Relaxed structures: Pb2ZrTiO6

In Pb2ZrTiO6, one O atom in 18 (site 2 of 3) was replaced by F or Br. All runs used one cell of 30 atoms, in which the atoms and the lattice relaxed.

F substituting for O (site 2 of 3) in Pb2ZrTiO6 (I4mm), 1 in 18, spin-polarized, relaxed in PBEsol (VASP):
30
Lattice="4.0309 -4.0309 0 4.0309 4.0309 0 -4.0309 0 12.4213" pbc="T T T"
O 2.015 2.015 0.039
F 2.015 -2.015 0.073
Pb 0 0 0.515
Pb 4.031 0 0.515
O 3.958 -2.015 2.006
O 2.015 -0.073 2.006
O 6.046 0.073 2.006
O 4.104 2.015 2.006
Zr 2.015 2.015 2.315
Ti 2.015 -2.015 2.418
O 2.015 -2.015 4.2
O 2.015 2.015 4.283
Pb 0 0 4.681
Pb 4.031 0 4.681
O 2.015 0.052 6.197
O 0.052 2.015 6.197
O 3.979 2.015 6.197
O 2.015 3.979 6.197
Ti 2.015 2.015 6.401
Zr 2.015 -2.015 6.514
O 2.015 2.015 8.306
O 2.015 -2.015 8.468
Pb 0 0 8.77
Pb 4.031 0 8.77
O 0.049 -2.015 10.356
O -2.015 0.049 10.356
O 2.015 -0.049 10.356
O -0.049 2.015 10.356
Zr 2.015 2.015 10.391
Ti 2.015 -2.015 10.628

Br substituting for O (site 2 of 3) in Pb2ZrTiO6 (I4mm), 1 in 18, spin-polarized, relaxed in PBEsol (VASP) (doubtful: the result may have an error that comes from the set-up or the analysis):
30
Lattice="3.9945 -3.9945 0 3.9945 3.9945 0 -3.9945 0 13.9384" pbc="T T T"
Pb 0 0 1.041
Pb 3.995 0 1.041
O 3.947 -1.997 2.546
O 1.997 -0.048 2.546
O 5.992 0.048 2.546
O 4.042 1.997 2.546
Ti 1.997 -1.997 3.068
Zr 1.997 1.997 3.066
O 1.997 -1.997 4.828
O 1.997 1.997 4.963
Pb 0 0 5.447
Pb 3.995 0 5.447
O 1.997 0.058 6.919
O 0.058 1.997 6.919
O 3.936 1.997 6.919
O 1.997 3.936 6.919
Ti 1.997 1.997 7.248
Zr 1.997 -1.997 7.336
O 1.997 1.997 9.118
O 1.997 -1.997 9.238
Pb 0 0 9.713
Pb 3.995 0 9.713
O 0.055 -1.997 11.234
O 1.997 -0.055 11.234
O -1.997 0.055 11.234
O -0.055 1.997 11.234
Zr 1.997 1.997 11.222
Ti 1.997 -1.997 11.73
O 1.997 -1.997 13.484
Br 1.997 1.997 13.88
